Relaxed structures: TiIrO4

In TiIrO4, one Ir atom in 4 was replaced by Fe, Ru or In. All runs used one cell of 24 atoms, in which the atoms and the lattice relaxed.

Fe substituting for Ir in TiIrO4 (Cmmm), 1 in 4, spin-polarized, relaxed in PBE (VASP):
{"group": "Immm", "cell": {"a": 6.466, "b": 6.5, "c": 12.183}, "sites": [["Fe", "2a", 0, 0, 0], ["Ir", "2c", 0, 0, 0.5], ["Ir", "4i", 0, 0, 0.2448], ["O", "4e", 0.1971, 0.5, 0.5], ["O", "4f", 0.1941, 0.5, 0], ["O", "8l", 0, 0.1912, 0.1175], ["O", "8l", 0, 0.1931, 0.3729], ["O", "8m", 0.1926, 0.5, 0.2502], ["Ti", "4j", 0, 0.5, 0.1258], ["Ti", "4j", 0, 0.5, 0.3789]]}

Ru substituting for Ir in TiIrO4 (Cmmm), 1 in 4, spin-polarized, relaxed in PBE (VASP):
{"group": "Immm", "cell": {"a": 6.491, "b": 6.538, "c": 12.311}, "sites": [["Ir", "2c", 0, 0, 0.5], ["Ir", "4i", 0, 0, 0.249], ["O", "4e", 0.1933, 0.5, 0.5], ["O", "4f", 0.1926, 0.5, 0], ["O", "8l", 0, 0.194, 0.1234], ["O", "8l", 0, 0.1947, 0.3748], ["O", "8m", 0.1924, 0.5, 0.2497], ["Ru", "2a", 0, 0, 0], ["Ti", "4j", 0, 0.5, 0.1254], ["Ti", "4j", 0, 0.5, 0.3759]]}

In substituting for Ir in TiIrO4 (Cmmm), 1 in 4, relaxed in PBE (VASP):
{"group": "Immm", "cell": {"a": 6.562, "b": 6.59, "c": 12.4}, "sites": [["In", "2a", 0, 0, 0], ["Ir", "2c", 0, 0, 0.5], ["Ir", "4i", 0, 0, 0.2514], ["O", "4e", 0.181, 0.5, 0.5], ["O", "4f", 0.1932, 0.5, 0], ["O", "8l", 0, 0.192, 0.3752], ["O", "8l", 0, 0.2075, 0.1355], ["O", "8m", 0.196, 0.5, 0.2534], ["Ti", "4j", 0, 0.5, 0.1263], ["Ti", "4j", 0, 0.5, 0.3776]]}
